Relaxed structures from a DFT study of Ba on Zr's site in PbZrO3 (Pbam)

They can include metastable forms and reference structures, such as a clean host or a free molecule. Learned potentials proposed many of the starting structures, and made any amorphous part.

A periodic cell (BaO48Pb16Zr15, charge -2), relaxed in r2SCAN:
80
Lattice="-5.9157 0 8.2202 5.9157 0 8.2202 0 11.8259 0" pbc="T T T"
O -0.111 8.917 1.725
Ba 1.104 4.497 1.835
O 0.324 2.209 1.943
Zr -1.501 7.489 2.119
Zr 1.48 10.328 2.085
O -0.203 11.536 2.419
O -0.172 6.263 2.912
Pb 1.214 1.462 3.965
Pb -1.739 4.556 4.036
O -1.371 1.663 4.115
Pb 1.67 7.341 4.067
O -1.835 8.04 4.149
O 1.376 10.012 4.126
Pb -1.292 10.498 4.219
O 1.785 3.881 4.255
O -2.846 5.906 5.531
O 3.01 5.874 5.919
O 0.009 11.801 5.917
O 0.026 5.951 5.954
Zr -1.528 1.478 6.148
Zr 4.403 1.454 6.146
Zr 1.414 4.429 6.136
Zr -1.437 7.405 6.117
Zr 1.552 10.363 6.145
O -2.913 11.753 6.078
O 3.013 11.784 6.057
Zr -4.419 10.366 6.168
O -2.816 3.034 6.39
O -0.168 8.989 6.381
O 0.121 2.852 6.465
O -3.219 8.686 6.454
O 2.808 8.745 6.455
O 3.07 2.984 6.582
O -3.829 5.062 7.884
Pb -4.683 1.364 8.143
Pb 1.237 1.501 8.141
Pb -1.671 4.399 8.147
Pb 4.088 4.367 8.078
Pb -1.217 10.302 8.149
O 4.728 1.049 8.202
O -1.194 1.093 8.229
O 1.799 4.775 8.221
O -1.738 7.124 8.184
Pb 1.782 7.426 8.155
Pb -4.179 7.478 8.199
Pb 4.667 10.273 8.244
O -4.741 10.732 8.228
O 1.171 10.656 8.226
O 4.187 7.067 8.268
O 3.235 3.097 9.986
O -2.484 3.197 10.019
O 2.707 8.754 10.013
O 0.321 2.711 10.074
O -3.102 8.788 10.062
O -0.234 9.068 10.079
Zr -1.535 1.434 10.245
Zr 4.366 1.394 10.255
Zr 1.441 4.43 10.258
O -0.017 5.865 10.342
Zr -1.419 7.384 10.269
Zr 1.471 10.352 10.265
O -3.107 0.117 10.393
O 2.845 0.009 10.474
O 2.955 5.905 10.668
O -0.045 11.806 10.678
O -2.912 6.086 10.797
Pb -1.866 4.384 12.096
Pb 1.176 1.456 12.197
O -1.366 1.817 12.329
O 1.633 4.04 12.276
Pb 1.726 7.394 12.345
Pb -1.186 10.248 12.321
O -1.426 7.807 12.36
O 1.291 9.986 12.352
O 0.071 0.072 14.056
Zr 1.439 4.431 14.3
O 0.13 6.029 14.255
Zr -1.409 7.357 14.374
O 0.092 2.945 14.707
O -0.213 9.057 14.663

A periodic cell (BaO48Pb16Zr15), relaxed in r2SCAN:
80
Lattice="-5.9157 0 8.2202 5.9157 0 8.2202 0 11.8259 0" pbc="T T T"
O -0.035 8.888 1.623
Ba 1.043 4.454 1.835
O 0.385 2.044 1.966
Zr -1.496 7.546 2.09
Zr 1.484 10.28 2.091
O -0.427 11.367 2.688
O -0.218 6.301 2.968
Pb 1.321 1.516 4.008
Pb -1.739 4.552 3.994
O -1.365 1.787 4.106
Pb 1.648 7.291 4.077
O -1.699 8.409 4.127
O 1.765 3.938 4.25
O 1.319 9.949 4.165
Pb -1.038 10.41 4.494
O -2.789 6.001 5.467
O -2.626 11.458 5.726
O 0.082 11.824 5.781
O 3.079 5.816 5.965
O 0.09 6.032 5.996
Zr -1.496 1.523 6.105
Zr -4.418 10.337 6.137
O 3.096 11.739 6.082
Zr 1.409 4.435 6.151
Zr -1.442 7.412 6.162
Zr 1.661 10.351 6.209
O -0.272 9.154 6.303
O 0.103 2.846 6.44
O -2.844 3.002 6.371
O -3.258 8.637 6.432
O 2.813 8.704 6.457
O 3.039 2.937 6.579
O -3.821 5.065 7.878
Pb 4.095 4.36 8.016
Pb -4.663 1.357 8.142
O 4.756 1.044 8.233
O -1.251 1.071 8.186
Pb 1.253 1.508 8.197
Pb -1.685 4.368 8.19
O 1.789 4.774 8.225
O -1.684 7.189 8.173
Pb 1.801 7.368 8.212
Pb -4.213 7.455 8.189
Pb -1.254 10.302 8.246
Pb 4.663 10.27 8.213
O 1.151 10.66 8.203
O -4.684 10.767 8.239
O 4.238 7.077 8.27
O 2.771 8.827 9.947
O 3.271 3.126 10.008
O -2.524 3.182 10.015
O 0.309 2.724 10.069
O -3.058 8.849 10.119
O -0.212 9.058 10.089
Zr -1.57 1.41 10.233
Zr 4.345 1.393 10.302
Zr 1.458 4.439 10.257
Zr -1.417 7.365 10.277
Zr 1.49 10.354 10.264
O -3.159 0.116 10.422
O 2.73 0.125 10.414
O -0.006 5.87 10.355
O -0.087 11.794 10.619
O 2.936 5.995 10.653
O -2.935 6.083 10.726
Pb 1.189 1.447 12.124
Pb -1.873 4.371 12.069
Pb -1.194 10.208 12.247
O -1.39 1.787 12.324
O 1.668 4.083 12.274
O 1.243 10.004 12.332
Pb 1.604 7.368 12.379
O -1.387 7.775 12.357
O 0.208 0.159 14.12
O 0.225 6.106 14.219
Zr 1.444 4.42 14.295
Zr -1.468 1.466 14.374
Zr -1.401 7.344 14.375
O -0.194 9.078 14.641
O 0.046 3.029 14.718

A periodic cell (BaO48Pb16Zr15, charge +2), relaxed in r2SCAN:
80
Lattice="-5.9157 0 8.2202 5.9157 0 8.2202 0 11.8259 0" pbc="T T T"
Ba 1.094 4.451 1.835
O 0 8.797 1.766
O 0.428 2.035 2.006
Zr -1.528 7.523 2.127
Zr 1.496 10.267 2.126
O -0.47 11.449 2.76
O -0.564 5.914 3.078
Pb -2.005 4.472 3.767
Pb 1.487 1.51 4.01
O -1.418 2.348 4.125
O -1.649 8.329 4.144
O 1.769 3.932 4.247
Pb 1.76 7.318 4.223
O 1.333 9.955 4.183
Pb -1.035 10.37 4.525
O -2.627 5.767 5.411
O 0.074 0.049 5.739
O -2.631 11.506 5.669
O 3.078 5.847 5.925
Zr -1.474 1.559 6.14
Zr 1.415 4.424 6.148
O 0.19 6.092 6.078
Zr -1.403 7.362 6.148
Zr -4.389 10.344 6.141
O 3.123 11.717 6.129
Zr 1.66 10.365 6.221
O -3.3 8.537 6.315
O -0.281 9.141 6.326
O 2.787 8.685 6.427
O -2.922 2.917 6.48
O 0.099 2.873 6.49
O 3.041 2.941 6.572
O -3.843 5.122 7.85
Pb 4.127 4.385 7.991
O -1.249 1.087 8.168
Pb -4.61 1.338 8.175
Pb 1.276 1.484 8.177
Pb -1.705 4.378 8.18
O 1.8 4.759 8.229
O -1.713 7.215 8.155
Pb 1.773 7.382 8.229
Pb -4.204 7.465 8.176
Pb 4.698 10.255 8.204
O 1.181 10.681 8.216
O 4.7 1.098 8.289
O 4.264 7.088 8.291
Pb -1.22 10.269 8.315
O -4.684 10.706 8.255
O -2.51 3.168 10.007
O 2.836 8.842 9.983
O 0.332 2.682 10.081
O 3.402 3.288 10.082
O -2.994 8.918 10.112
O -0.109 8.979 10.054
Zr -1.551 1.405 10.232
Zr 1.341 4.478 10.193
Zr 4.4 1.406 10.286
O -0.126 5.816 10.325
Zr -1.454 7.402 10.278
Zr 1.517 10.366 10.279
O -3.173 0.132 10.404
O 2.718 0.208 10.476
O 2.765 6.029 10.641
O -0.101 11.745 10.603
O -2.973 6.113 10.744
Pb 1.212 1.423 12.119
Pb -1.871 4.39 12.058
O 1.719 4.021 12.249
O -1.439 1.743 12.332
O 1.255 9.992 12.338
Pb -1.196 10.261 12.328
Pb 1.563 7.431 12.429
O -1.449 7.789 12.368
O 0.182 0.106 14.152
O 0.242 6.093 14.183
Zr 1.45 4.383 14.311
Zr -1.453 1.478 14.382
Zr -1.374 7.339 14.4
O -0.193 9.078 14.624
O 0.049 3.005 14.716

A periodic cell (BaO48Pb16Zr15, charge +4), relaxed in r2SCAN:
80
Lattice="-5.9157 0 8.2202 5.9157 0 8.2202 0 11.8259 0" pbc="T T T"
O -0.152 9.035 1.51
O 0.399 2.008 1.948
Ba 1.072 4.47 1.975
Zr 1.423 10.252 2.013
Zr -1.467 7.543 2.075
O -0.283 11.403 2.834
O 0.156 6.677 3.027
Pb 1.088 1.373 3.872
Pb 1.976 7.423 3.92
O -1.227 1.862 4.094
Pb -1.806 4.491 4.122
O -1.796 8.328 4.103
O 1.351 9.521 4.176
O 1.689 3.412 4.321
Pb -1.132 10.343 4.475
O 0.313 0.136 5.508
O -2.858 6.02 5.536
O 2.73 6.083 5.557
O -2.526 11.467 5.75
O -0.026 5.914 6.029
O 3.052 11.782 5.999
Zr -1.48 1.566 6.137
Zr -4.377 10.337 6.145
Zr 4.417 1.49 6.164
Zr 1.389 4.389 6.178
Zr -1.434 7.372 6.156
Zr 1.654 10.338 6.216
O -2.799 3.036 6.275
O -0.351 9.267 6.273
O -3.26 8.632 6.414
O 3.164 3.114 6.523
O 0.087 2.861 6.579
O 2.868 8.787 6.554
O -3.928 4.993 7.923
Pb -4.667 1.41 8.044
Pb 4.558 10.287 8.114
O -1.305 1.022 8.197
O 4.736 1.135 8.245
Pb 4.16 4.298 8.155
Pb -1.721 4.392 8.199
O 1.854 4.795 8.186
O 4.212 6.996 8.211
O -1.696 7.201 8.183
Pb -4.222 7.431 8.16
Pb 1.794 7.364 8.231
O 1.131 10.659 8.169
Pb 1.199 1.487 8.299
Pb -1.284 10.29 8.273
O -4.477 10.787 8.253
O 2.823 8.822 9.898
O 3.205 3.07 10.003
O 0.249 2.77 10.083
O -2.531 3.178 10.06
O -0.186 9.019 10.125
Zr -1.346 7.364 10.228
O -3.16 8.752 10.152
Zr -1.605 1.426 10.274
Zr 4.294 1.39 10.269
Zr 1.468 4.436 10.257
Zr 1.49 10.339 10.268
O 2.844 0.016 10.431
O 0.029 5.883 10.388
O -0.074 11.809 10.547
O 3.074 5.968 10.637
O -3.328 0.216 10.83
O -2.9 6.056 10.789
Pb -1.814 4.294 12.121
Pb 1.144 1.475 12.193
O -1.286 1.782 12.329
O 1.718 4.09 12.262
O -1.651 7.897 12.343
O 1.299 10.046 12.331
Pb -1.176 10.315 12.306
Pb 1.686 7.414 12.371
O 0.06 6.022 14.137
O 0.19 0.129 14.184
Zr 1.395 4.457 14.301
Zr -1.4 7.393 14.38
O 0.109 2.954 14.638
O -0.173 9.043 14.616

A periodic cell (BaO48Pb16Zr15, charge -1, atomic moments summing to 0.9 μB), relaxed in r2SCAN:
80
Lattice="-5.9157 0 8.2202 5.9157 0 8.2202 0 11.8259 0" pbc="T T T"
O -0.073 8.895 1.675
Ba 1.063 4.46 1.835
O 0.36 2.111 1.942
Zr -1.502 7.509 2.088
Zr 1.493 10.298 2.086
O -0.302 11.472 2.51
O -0.207 6.267 2.928
Pb 1.248 1.492 4.003
Pb -1.753 4.548 4.022
O -1.362 1.731 4.107
Pb 1.633 7.299 4.094
O -1.774 8.176 4.144
O 1.342 9.979 4.131
O 1.761 3.9 4.25
Pb -1.176 10.434 4.333
O -2.829 5.955 5.507
O 0.006 11.786 5.835
O 3.023 5.855 5.918
O 0.05 5.984 5.97
O -2.827 11.656 5.952
Zr -1.533 1.496 6.129
Zr 4.407 1.46 6.147
Zr 1.403 4.423 6.145
O 3.024 11.767 6.055
Zr -1.441 7.402 6.16
Zr 1.584 10.347 6.168
Zr -4.421 10.355 6.162
O 0.115 2.836 6.443
O -2.833 3.027 6.37
O -0.215 9.049 6.35
O -3.241 8.668 6.451
O 2.8 8.727 6.458
O 3.048 2.971 6.575
O -3.836 5.054 7.881
Pb -4.682 1.36 8.139
Pb 4.086 4.361 8.051
O -1.212 1.092 8.208
O 4.726 1.056 8.213
Pb 1.233 1.503 8.175
Pb -1.688 4.383 8.168
O 1.791 4.779 8.222
O -1.726 7.125 8.184
Pb 1.777 7.409 8.185
Pb -4.2 7.465 8.2
Pb -1.234 10.299 8.195
Pb 4.663 10.275 8.234
O 1.161 10.676 8.211
O -4.737 10.759 8.236
O 4.198 7.06 8.262
O 3.258 3.13 9.998
O -2.509 3.192 10.012
O -3.069 8.824 10.045
O 2.748 8.8 9.98
O 0.318 2.71 10.08
O -0.203 9.043 10.052
Zr -1.561 1.424 10.24
Zr 4.343 1.402 10.274
Zr 1.436 4.442 10.259
Zr -1.425 7.383 10.284
Zr 1.474 10.353 10.265
O -3.139 0.116 10.394
O -0.031 5.859 10.351
O 2.774 0.084 10.456
O 2.928 5.96 10.664
O -0.078 11.792 10.654
O -2.945 6.092 10.769
Pb -1.88 4.38 12.082
Pb 1.174 1.452 12.164
O -1.396 1.799 12.322
O 1.65 4.06 12.273
O 1.27 9.995 12.345
Pb -1.184 10.258 12.331
Pb 1.677 7.392 12.365
O -1.413 7.802 12.355
O 0.09 0.085 14.069
O 0.162 6.062 14.228
Zr 1.428 4.427 14.294
Zr -1.413 7.351 14.368
O 0.065 2.974 14.7
O -0.22 9.065 14.655

A periodic cell (BaO48Pb16Zr15, charge +1, atomic moments summing to 0.9 μB), relaxed in r2SCAN:
80
Lattice="-5.9157 0 8.2202 5.9157 0 8.2202 0 11.8259 0" pbc="T T T"
O -0.003 8.829 1.704
Ba 1.071 4.439 1.818
O 0.412 2.04 1.967
Zr 1.497 10.277 2.112
O -0.459 11.399 2.7
O -0.341 6.155 3.044
Pb -1.852 4.523 3.88
Pb 1.376 1.518 4.012
O -1.376 1.993 4.1
Pb 1.616 7.269 4.12
O -1.681 8.375 4.132
O 1.756 3.941 4.241
O 1.325 9.952 4.169
Pb -1.041 10.391 4.505
O -2.724 5.913 5.437
O -2.635 11.483 5.703
O 0.071 0.015 5.754
O 3.063 5.841 5.935
O 0.137 6.057 6.031
Zr -1.487 1.539 6.121
Zr -4.41 10.343 6.136
O 3.104 11.734 6.098
Zr 1.41 4.426 6.151
Zr -1.426 7.394 6.163
Zr 1.656 10.359 6.208
O -0.273 9.14 6.321
O -2.868 2.977 6.405
O -3.29 8.576 6.363
O 2.805 8.704 6.449
O 0.106 2.852 6.451
O 3.045 2.947 6.567
O -3.837 5.09 7.866
Pb 4.109 4.369 8.016
O -1.238 1.082 8.181
O 4.744 1.058 8.244
Pb -4.636 1.344 8.155
Pb 1.27 1.494 8.193
Pb -1.696 4.381 8.175
O 1.796 4.766 8.226
O -1.703 7.193 8.164
Pb 1.78 7.381 8.204
Pb -4.211 7.454 8.187
Pb 4.684 10.266 8.205
O -4.688 10.736 8.246
O 1.165 10.687 8.203
O 4.252 7.088 8.274
Pb -1.235 10.297 8.284
O 2.8 8.841 9.947
O -2.51 3.186 10.007
O 3.328 3.186 10.034
O -0.155 9.012 10.043
O 0.329 2.704 10.08
O -3.015 8.893 10.104
Zr -1.561 1.413 10.237
Zr 1.412 4.462 10.233
Zr 4.371 1.399 10.28
O -0.063 5.838 10.342
Zr -1.434 7.388 10.285
Zr 4.393 7.544 10.317
Zr 1.494 10.358 10.266
O -3.165 0.129 10.409
O 2.713 0.172 10.427
O 2.885 5.994 10.64
O -0.102 11.765 10.616
O -2.972 6.112 10.739
Pb 1.213 1.442 12.113
Pb -1.876 4.386 12.062
O -1.414 1.779 12.324
O 1.713 4.055 12.261
O 1.248 9.987 12.329
Pb -1.198 10.246 12.301
Pb 1.575 7.399 12.429
O -1.373 7.783 12.354
O 0.185 0.123 14.111
O 0.231 6.102 14.199
Zr 1.449 4.406 14.298
Zr -1.458 1.476 14.373
Zr -1.402 7.343 14.375
O -0.195 9.078 14.63
O 0.058 3.014 14.705

A periodic cell (BaO48Pb16Zr15, charge +3, atomic moments summing to 0.9 μB), relaxed in r2SCAN:
80
Lattice="-5.9157 0 8.2202 5.9157 0 8.2202 0 11.8259 0" pbc="T T T"
O 0 8.801 1.75
Ba 1.111 4.427 1.823
O 0.437 1.99 2.065
Zr -1.526 7.512 2.12
Zr 1.486 10.253 2.127
O -0.49 11.436 2.749
O -0.56 5.89 3.051
Pb -2.007 4.478 3.769
Pb 1.441 1.459 3.974
O -1.423 2.362 4.128
O -1.638 8.308 4.132
Pb 1.766 7.325 4.217
O 1.308 9.939 4.185
O 1.763 3.737 4.263
Pb -1.041 10.361 4.502
O -2.632 5.782 5.406
O 0.17 0.182 5.604
O -2.563 11.496 5.692
O 3.062 5.83 5.871
O 0.189 6.082 6.049
Zr -1.487 1.591 6.149
Zr -1.397 7.364 6.136
Zr -4.374 10.337 6.141
O 3.122 11.732 6.099
Zr 1.418 4.416 6.165
Zr 1.675 10.355 6.214
O -3.285 8.541 6.31
O -0.303 9.209 6.308
O 2.803 8.701 6.436
O -2.94 2.917 6.477
O 0.064 2.91 6.543
O 3.034 2.936 6.603
O -3.85 5.129 7.845
Pb 4.131 4.376 8.011
Pb -4.637 1.339 8.13
O -1.279 1.049 8.167
Pb 1.282 1.481 8.172
Pb -1.695 4.412 8.183
O 1.787 4.757 8.221
O -1.702 7.226 8.15
Pb -4.202 7.459 8.167
Pb 4.717 10.242 8.206
O 1.171 10.689 8.195
O 4.707 1.144 8.31
O 4.252 7.08 8.279
Pb 1.772 7.391 8.261
Pb -1.234 10.254 8.33
O -4.634 10.723 8.269
O -2.492 3.176 10.004
O 2.853 8.857 9.964
O 0.322 2.671 10.089
O 3.392 3.289 10.081
O -2.977 8.936 10.134
O -0.083 8.946 10.056
Zr -1.545 1.417 10.227
Zr 1.338 4.472 10.194
Zr 4.362 1.405 10.295
O -0.144 5.793 10.34
Zr -1.456 7.393 10.287
Zr 1.508 10.363 10.269
O 2.702 0.216 10.465
O -3.223 0.177 10.565
O 2.754 6.039 10.628
O -0.126 11.722 10.589
O -2.984 6.1 10.756
Pb 1.196 1.425 12.128
Pb -1.842 4.375 12.061
O 1.72 4.02 12.246
O -1.409 1.752 12.339
O 1.274 10.03 12.339
Pb -1.203 10.262 12.327
Pb 1.573 7.434 12.425
O -1.461 7.796 12.369
O 0.212 0.134 14.211
O 0.238 6.099 14.168
Zr 1.443 4.396 14.307
Zr -1.46 1.489 14.385
Zr -1.376 7.334 14.394
O -0.171 9.071 14.63
O 0.043 3.019 14.716

A periodic cell (BaO48Pb16Zr15, charge +4), relaxed in HSE06:
80
Lattice="-5.9157 0 8.2202 5.9157 0 8.2202 0 11.8259 0" pbc="T T T"
O -0.121 9.014 1.499
O 0.368 2.003 1.981
Ba 1.054 4.478 1.975
Zr 1.429 10.228 2.023
Zr -1.441 7.559 2.096
O -0.303 11.35 2.866
O 0.185 6.699 3.03
Pb 1.046 1.377 3.865
Pb 1.995 7.409 3.92
O -1.243 1.83 4.1
Pb -1.848 4.5 4.12
O -1.77 8.361 4.103
O 1.424 9.471 4.171
O 1.652 3.373 4.329
Pb -1.126 10.346 4.501
O 0.35 0.139 5.476
O -2.844 6.038 5.541
O 2.711 6.093 5.531
O -2.499 11.453 5.739
O -0.034 5.905 6.03
O 3.086 11.751 6.032
Zr -1.486 1.583 6.134
Zr -4.373 10.341 6.149
Zr 4.406 1.477 6.168
Zr 1.375 4.384 6.172
Zr -1.413 7.371 6.158
O -0.34 9.282 6.236
Zr 1.677 10.335 6.204
O -2.805 3.027 6.256
O -3.25 8.648 6.404
O 3.157 3.1 6.521
O 0.067 2.871 6.582
O 2.888 8.795 6.565
O -3.944 4.966 7.914
Pb -4.713 1.402 8.057
Pb 4.588 10.263 8.114
O -1.323 1.046 8.198
O 4.732 1.178 8.248
Pb 4.123 4.261 8.161
Pb -1.758 4.371 8.2
O 1.846 4.764 8.181
O 4.227 7.024 8.214
O -1.68 7.211 8.176
Pb -4.188 7.442 8.154
Pb 1.861 7.393 8.249
O 1.138 10.622 8.158
Pb 1.155 1.503 8.32
Pb -1.244 10.29 8.275
O -4.485 10.787 8.262
O 2.847 8.846 9.908
O 3.198 3.067 10.018
O 0.248 2.787 10.096
O -2.536 3.168 10.078
O -3.13 8.774 10.121
O -0.168 9.01 10.139
Zr -1.341 7.371 10.226
Zr -1.631 1.413 10.285
Zr 4.271 1.389 10.276
Zr 1.453 4.452 10.253
Zr 1.499 10.346 10.262
O 2.819 0.033 10.401
O 0.015 5.88 10.381
O -0.093 11.805 10.51
O 3.085 5.991 10.63
O -3.378 0.24 10.847
O -2.903 6.082 10.788
Pb -1.835 4.276 12.102
Pb 1.102 1.487 12.19
O -1.295 1.76 12.327
O 1.714 4.132 12.257
O -1.652 7.887 12.343
O 1.304 10.084 12.332
Pb -1.152 10.28 12.301
Pb 1.723 7.43 12.392
O 0.058 6.025 14.141
O 0.203 0.136 14.214
Zr 1.374 4.451 14.302
Zr -1.393 7.392 14.38
O 0.1 2.952 14.594
O -0.164 9.041 14.6

A periodic cell (BaO48Pb16Zr15, charge +2), relaxed in HSE06:
80
Lattice="-5.9157 0 8.2202 5.9157 0 8.2202 0 11.8259 0" pbc="T T T"
Ba 1.08 4.465 1.84
O -0.001 8.799 1.774
O 0.407 2.042 2.022
Zr -1.526 7.538 2.14
Zr 1.504 10.254 2.127
O -0.494 11.441 2.797
O -0.618 5.885 3.053
Pb -2.032 4.47 3.753
Pb 1.452 1.535 4.003
O -1.444 2.375 4.133
O -1.625 8.355 4.147
Pb 1.826 7.326 4.216
O 1.338 9.975 4.184
O 1.774 3.95 4.261
Pb -1.007 10.363 4.541
O -2.615 5.769 5.384
O 0.061 0.039 5.743
O -2.608 11.486 5.656
O 3.07 5.868 5.953
Zr -1.475 1.57 6.134
O 0.181 6.08 6.074
Zr -1.39 7.356 6.139
Zr -4.375 10.35 6.133
O 3.112 11.73 6.132
Zr 1.412 4.43 6.154
Zr 1.672 10.377 6.219
O -3.296 8.543 6.309
O -0.276 9.139 6.316
O 2.804 8.708 6.418
O -2.917 2.915 6.481
O 0.105 2.87 6.471
O 3.064 2.946 6.559
O -3.847 5.099 7.842
Pb 4.099 4.356 8
O -1.718 7.232 8.146
O -1.249 1.122 8.163
Pb -4.652 1.322 8.198
Pb 1.23 1.507 8.185
Pb -1.74 4.343 8.186
O 1.792 4.714 8.228
Pb 1.827 7.4 8.223
Pb -4.172 7.452 8.159
Pb 4.744 10.23 8.178
O 1.184 10.649 8.214
O 4.706 1.127 8.299
O 4.263 7.13 8.297
Pb -1.181 10.258 8.312
O -4.681 10.689 8.257
O -2.521 3.149 10.027
O 2.829 8.843 9.998
O 0.322 2.698 10.097
O 3.396 3.284 10.101
O -2.998 8.915 10.136
O -0.119 8.986 10.067
Zr -1.567 1.39 10.23
Zr 1.329 4.494 10.19
Zr 4.394 1.403 10.297
O -0.125 5.826 10.324
Zr -1.447 7.399 10.274
Zr 1.523 10.374 10.272
O -3.181 0.128 10.409
O 2.707 0.213 10.461
O 2.754 6.032 10.634
O -0.099 11.748 10.583
O -2.954 6.112 10.74
Pb 1.174 1.435 12.098
Pb -1.897 4.379 12.054
O 1.722 4.042 12.245
O -1.427 1.714 12.331
O 1.257 10.015 12.336
Pb -1.161 10.239 12.324
Pb 1.594 7.435 12.441
O -1.457 7.773 12.375
O 0.18 0.091 14.176
O 0.244 6.087 14.182
Zr 1.446 4.375 14.309
Zr -1.456 1.469 14.385
Zr -1.359 7.329 14.405
O -0.176 9.064 14.611
O 0.058 2.997 14.684

A periodic cell (BaO48Pb16Zr15, charge +1, net moment 1 μB), relaxed in HSE06:
80
Lattice="-5.9157 0 8.2202 5.9157 0 8.2202 0 11.8259 0" pbc="T T T"
O -0.001 8.832 1.715
Ba 1.065 4.453 1.818
O 0.391 2.049 1.978
Zr 1.505 10.265 2.117
O -0.465 11.396 2.738
O -0.385 6.138 3.029
Pb -1.892 4.556 3.845
Pb 1.335 1.541 4.008
O -1.377 1.997 4.109
Pb 1.662 7.265 4.112
O -1.651 8.403 4.135
O 1.331 9.964 4.173
O 1.751 3.965 4.253
Pb -1.01 10.384 4.518
O -2.71 5.924 5.422
O -2.615 11.463 5.683
O 0.061 0.001 5.761
O 3.052 5.864 5.958
O 0.13 6.051 6.039
Zr -1.488 1.543 6.113
Zr -4.393 10.348 6.127
O 3.096 11.741 6.105
Zr 1.405 4.432 6.158
Zr -1.411 7.395 6.163
Zr 1.671 10.366 6.207
O -0.264 9.136 6.316
O 0.112 2.849 6.435
O -2.865 2.969 6.406
O -3.286 8.582 6.351
O 2.821 8.721 6.437
O 3.066 2.952 6.553
O -3.841 5.071 7.851
Pb 4.08 4.334 8.024
O -1.237 1.115 8.181
Pb -4.677 1.326 8.177
Pb 1.216 1.509 8.204
Pb -1.729 4.34 8.18
O 1.793 4.72 8.228
O -1.713 7.213 8.159
Pb -4.18 7.449 8.164
Pb 1.838 7.4 8.197
Pb 4.731 10.251 8.176
O -4.688 10.718 8.245
O 1.17 10.657 8.202
O 4.747 1.086 8.251
O 4.254 7.13 8.279
Pb -1.194 10.284 8.286
O -2.523 3.166 10.023
O 2.793 8.842 9.964
O 0.321 2.719 10.098
O 3.336 3.188 10.063
O -3.018 8.892 10.127
O -0.16 9.017 10.056
Zr -1.581 1.397 10.237
Zr 1.393 4.476 10.228
Zr 4.365 1.389 10.299
O -0.063 5.849 10.339
Zr -1.429 7.388 10.287
Zr 4.398 7.57 10.323
Zr 1.501 10.367 10.262
O -3.175 0.124 10.404
O 2.705 0.174 10.424
O 2.875 6.003 10.631
O -0.1 11.769 10.591
O -2.959 6.111 10.737
Pb 1.165 1.452 12.095
Pb -1.907 4.37 12.056
O -1.406 1.745 12.323
O 1.714 4.081 12.256
O 1.25 10.013 12.327
Pb -1.163 10.22 12.301
Pb 1.602 7.404 12.447
O -1.383 7.771 12.359
O 0.18 0.104 14.134
O 0.232 6.094 14.194
Zr 1.441 4.391 14.294
Zr -1.463 1.465 14.375
Zr -1.388 7.332 14.375
O -0.181 9.068 14.613
O 0.064 3.002 14.67

A periodic cell (BaO48Pb16Zr15), relaxed in HSE06:
80
Lattice="-5.9157 0 8.2202 5.9157 0 8.2202 0 11.8259 0" pbc="T T T"
O -0.035 8.899 1.618
Ba 1.047 4.455 1.836
O 0.362 2.065 1.98
Zr -1.489 7.564 2.094
Zr 1.486 10.275 2.101
O -0.437 11.367 2.71
O -0.206 6.324 2.942
Pb 1.278 1.539 4.009
Pb -1.762 4.582 3.987
O -1.369 1.776 4.112
Pb 1.662 7.291 4.053
O -1.674 8.424 4.126
O 1.325 9.96 4.167
O 1.759 3.961 4.26
Pb -1.015 10.406 4.508
O -2.777 6.023 5.463
O -2.614 11.445 5.715
O 0.067 11.808 5.788
O 3.065 5.834 5.991
O 0.078 6.019 6.005
Zr -1.496 1.528 6.101
Zr -4.406 10.343 6.129
O 3.08 11.751 6.095
Zr 1.402 4.442 6.159
Zr -1.431 7.412 6.172
Zr 1.669 10.357 6.203
O -0.264 9.141 6.306
O 0.115 2.837 6.418
O -2.835 3 6.357
O -3.256 8.642 6.421
O 2.831 8.726 6.451
O 3.061 2.942 6.56
O -3.836 5.041 7.872
Pb 4.066 4.317 8.03
O -1.246 1.107 8.189
O 4.763 1.071 8.236
Pb -4.704 1.344 8.17
Pb 1.214 1.531 8.218
Pb -1.731 4.332 8.192
O 1.786 4.727 8.228
O -1.691 7.205 8.174
Pb 1.857 7.393 8.205
Pb -4.184 7.452 8.167
Pb 4.716 10.255 8.187
O 1.155 10.635 8.201
O -4.682 10.759 8.238
O 4.241 7.121 8.271
Pb -1.205 10.298 8.251
O 3.255 3.105 10.015
O -2.532 3.162 10.029
O 2.764 8.831 9.954
O 0.302 2.743 10.089
O -3.07 8.848 10.14
O -0.216 9.056 10.098
Zr -1.589 1.395 10.238
Zr 4.338 1.389 10.311
Zr 1.453 4.453 10.263
Zr -1.409 7.362 10.28
Zr 1.494 10.358 10.259
O -3.168 0.113 10.409
O 2.718 0.129 10.4
O 0.002 5.881 10.353
O 2.945 5.999 10.646
O -0.088 11.797 10.594
O -2.921 6.08 10.722
Pb 1.141 1.458 12.11
Pb -1.903 4.357 12.065
Pb -1.163 10.18 12.247
O -1.384 1.756 12.324
O 1.671 4.115 12.275
O 1.241 10.024 12.329
Pb 1.629 7.354 12.398
O -1.381 7.76 12.359
O 0.197 0.138 14.13
O 0.217 6.091 14.218
Zr 1.435 4.406 14.295
Zr -1.471 1.453 14.378
Zr -1.392 7.331 14.374
O -0.176 9.062 14.629
O 0.056 3.014 14.673
